Crystal record: Mg2LaZn4 (I4/mmm)

The starting structure is a calculated one from the Alexandria database (agm005937405).

The geometry is from r2SCAN (our DFT code, 500 eV cutoff) under symmetry constraints. Values from PBEsol (our DFT code) and the machine-learned potential PET-OMAD-S follow a separate relaxation.

Computing times, on virtual CPUs of a shared Intel Xeon server
Method | k-points | One run
r2SCAN (our DFT code) | 9×9×9 | 85 s on 1 CPU
r2SCAN (GPAW) | 9×9×9 | not given
PBEsol (our DFT code) | 9×9×9 | 63 s on 1 CPU
r2SCAN+rVV10+SOC (our DFT code) | 9×9×9 | 96 s on 2 CPUs
HSE06 (our DFT code) | 7×7×7 | 87 s on 6 CPUs
HSEsol+SOC (our DFT code) | 7×7×7 | 3.9 min on 16 CPUs
PET-OMAD-S | n/a | under 1 s on 1 CPU
One run is the wall time to compute the 7-atom cell from scratch, at fixed geometry with those k-points, plus any analysis of its bands, orbitals and charges, which differs between methods.

The density of states is a broadened average over interpolated bands, and can be 20% or more from the value at the Fermi level itself.

The crystal is tetragonal (I4/mmm). Its primitive cell in JSON:
{"lattice_angstrom": [[-3.4837, 3.4837, 2.7901], [3.4837, -3.4837, 2.7901], [3.4837, 3.4837, -2.7901]], "species": ["Mg", "Mg", "Zn", "Zn", "Zn", "Zn", "La"], "fractional": [[0.75, 0.25, 0.5], [0.25, 0.75, 0.5], [0.3131, 0.3131, 0.6262], [0.6869, 0.6869, 0.3738], [0.3131, 0.6869, 0.0], [0.6869, 0.3131, 0.0], [0.0, 0.0, 0.0]]}

Property | Method and value
Formation energy (eV/atom) | r2SCAN gives −0.248, PBEsol gives −0.217, PET-OMAD-S gives −0.218
Volume per atom (Å³) | r2SCAN gives 19.35, PBEsol gives 18.86, PET-OMAD-S gives 18.88
Density of states at E_F (states/eV per atom) | r2SCAN gives 0.40, PBEsol gives 0.44
Highest phonon at Γ (cm⁻¹) | PBEsol gives 379, PET-OMAD-S gives 358

It has no band gap in r2SCAN. It has none in HSE06 or HSEsol+SOC either.

At 0 K, PBEsol finds an imaginary vibration in a supercell of 56 atoms, which may only come from too few k-points.